Crystal record: NiAu2Zn (Fm-3m)

The starting structure is a calculated one from the Alexandria database (agm002168852).

How was it computed?
The geometry is from r2SCAN (our DFT code, 500 eV cutoff) under symmetry constraints. Values from the hybrid HSE06 (our DFT code) follow a separate relaxation.

Computing times, on virtual CPUs of a shared AMD EPYC server
Method | k-points | One run
r2SCAN (our DFT code) | 11×11×11 | 26 s on 1 CPU
r2SCAN (VASP) | 11×11×11 | not given
r2SCAN+SOC (VASP) | 11×11×11 | not given
mBEEF (VASP) | 11×11×11 | not given
LAK (VASP) | 11×11×11 | not given
HSE06 (our DFT code) | 9×9×9 | 42 s on 4 CPUs
HISS (our DFT code) | 9×9×9 | 47 s on 4 CPUs
PBEsol+DMFT (w2dynamics) | 16×16×16 | not given
One run is the wall time to compute the 4-atom cell from scratch, at fixed geometry with those k-points, plus any analysis of its bands, orbitals and charges, which differs between methods. DMFT's k-points and times are for primitive cells, which can have fewer atoms, and one run covers its bands and all the iterations of its loop.

The properties listed below are for a state with no moment on Ni. The plasma energy is the unscreened one, from the bands' slopes on the Fermi surface, which was sampled on a fine grid of its own, and not on the k-mesh. It is not the plasmon's energy, which is shifted by transitions between bands. Among metals that have been measured, Drude fits to optical data mostly come within 10% of such values for simple and noble metals. They are up to about 40% lower for transition metals and their compounds, and lower still for strongly correlated ones. Spin-orbit coupling can matter with Au: in tests on metals with 5d elements, it lowered the plasma energy by 5% typically and 17% at most. The product ρλ of resistivity and mean free path follows from the Fermi surface alone, which was sampled on a fine grid of its own, and not on the k-mesh. It assumes one mean free path λ for all electrons, and gives neither ρ nor λ by itself. The smaller it is, the less resistivity a thin film's or wire's surfaces add. As a guide to real films it is rough: among metals that have been measured, fits to resistivity against thickness match it for some, and are larger for most, at times tenfold. Spin-orbit coupling can matter with Au: in tests on W and Pt, it raised ρλ by 10 to 25%. HSE06 tends to make a metal's bands too wide and its moments too large, so a GGA is often nearer to measurement.

Where are the atoms?
data_NiAu2Zn
_symmetry_space_group_name_H-M 'Fm-3m'
_symmetry_Int_Tables_number 225
_cell_length_a 6.165
_cell_length_b 6.165
_cell_length_c 6.165
_cell_angle_alpha 90
_cell_angle_beta 90
_cell_angle_gamma 90
loop_
_atom_site_label
_atom_site_fract_x
_atom_site_fract_y
_atom_site_fract_z
Ni1 0 0 0
Zn1 0 0 0.5
Au1 0.25 0.25 0.25

What does the calculation predict?
Property | Method and value
Formation energy (eV/atom) | r2SCAN gives −0.087, HSE06 gives −0.093
Volume per atom (Å³) | r2SCAN gives 14.65, HSE06 gives 14.75
Drude plasma energy (mean over directions), in eV | r2SCAN gives 7.39
Resistivity times mean free path, ρλ (mean over directions), in 10⁻¹⁶ Ω m² | r2SCAN gives 7.63

It has no band gap in r2SCAN. It has none in HSE06 or HISS either. Dynamical mean-field theory (PBEsol+DMFT in w2dynamics; U = 8.5 eV and J = 0.93 eV on Ni d) describes the paramagnet at 600 K. Such results depend on U and J. The paramagnet is a Fermi liquid. It has a mass enhancement of 1.7 and no large unscreened d moment.

What is known of its stability?
At 0 K, PBEsol in our DFT code finds an imaginary vibration in a supercell of 256 atoms, which may only come from too few k-points, though local-orbital optB88-vdW in the program SIESTA finds no imaginary vibration at the zone centre.